Relaxed structures: ZnSe

In ZnSe, one Se atom in 16 was replaced by Si, Ge or Te. All runs used one cell of 32 atoms, in which the atoms and the lattice relaxed.

ZnSe (F-43m), relaxed in r2SCAN+SOC:
{"group": "F-43m", "cell": {"a": 5.665}, "sites": [["Se", "4d", 0.25, 0.25, 0.75], ["Zn", "4a", 0, 0, 0]]}

Si substituting for Se in ZnSe (F-43m), 1 in 16, spin-polarized, relaxed in r2SCAN:
{"group": "I-43m", "cell": {"a": 11.334}, "sites": [["Se", "6b", 0, 0, 0.5], ["Se", "24g", 0.0002, 0.2502, 0.2502], ["Si", "2a", 0, 0, 0], ["Zn", "8c", 0.123, 0.123, 0.123], ["Zn", "24g", 0.1248, 0.1248, 0.6256]]}

Si substituting for Se in ZnSe (F-43m), 1 in 16, spin-polarized, relaxed in PBEsol (doubtful):
{"group": "I-43m", "cell": {"a": 11.263}, "sites": [["Se", "6b", 0, 0, 0.5], ["Se", "24g", 0.0005, 0.25, 0.25], ["Si", "2a", 0, 0, 0], ["Zn", "8c", 0.1218, 0.1218, 0.1218], ["Zn", "24g", 0.1248, 0.1248, 0.6258]]}

Ge substituting for Se in ZnSe (F-43m), 1 in 16, spin-polarized, relaxed in r2SCAN:
{"group": "I-43m", "cell": {"a": 11.347}, "sites": [["Ge", "2a", 0, 0, 0], ["Se", "6b", 0, 0, 0.5], ["Se", "24g", 0, 0.2506, 0.7494], ["Zn", "8c", 0.1251, 0.1251, 0.1251], ["Zn", "24g", 0.1246, 0.1246, 0.6254]]}

Ge substituting for Se in ZnSe (F-43m), 1 in 16, spin-polarized, relaxed in PBEsol (doubtful):
{"group": "I-43m", "cell": {"a": 11.276}, "sites": [["Ge", "2a", 0, 0, 0], ["Se", "6b", 0, 0, 0.5], ["Se", "24g", 0.0001, 0.2504, 0.2504], ["Zn", "8c", 0.124, 0.124, 0.124], ["Zn", "24g", 0.1247, 0.1247, 0.6256]]}

Te substituting for Se in ZnSe (F-43m), 1 in 16, relaxed in r2SCAN:
{"group": "I-43m", "cell": {"a": 11.387}, "sites": [["Se", "6b", 0, 0, 0.5], ["Se", "24g", 0, 0.2521, 0.7479], ["Te", "2a", 0, 0, 0], ["Zn", "8c", 0.1317, 0.1317, 0.1317], ["Zn", "24g", 0.1239, 0.1239, 0.6251]]}

Te substituting for Se in ZnSe (F-43m), 1 in 16, relaxed in PBEsol:
{"group": "I-43m", "cell": {"a": 11.322}, "sites": [["Se", "6b", 0, 0, 0.5], ["Se", "24g", 0.0001, 0.252, 0.748], ["Te", "2a", 0, 0, 0], ["Zn", "8c", 0.1317, 0.1317, 0.1317], ["Zn", "24g", 0.1239, 0.1239, 0.6252]]}

Te substituting for Se in ZnSe (F-43m), 1 in 16, relaxed in r2SCAN+SOC:
{"group": "I-43m", "cell": {"a": 11.387}, "sites": [["Se", "6b", 0, 0, 0.5], ["Se", "24g", 0, 0.2521, 0.7479], ["Te", "2a", 0, 0, 0], ["Zn", "8c", 0.1317, 0.1317, 0.1317], ["Zn", "24g", 0.1239, 0.1239, 0.6251]]}
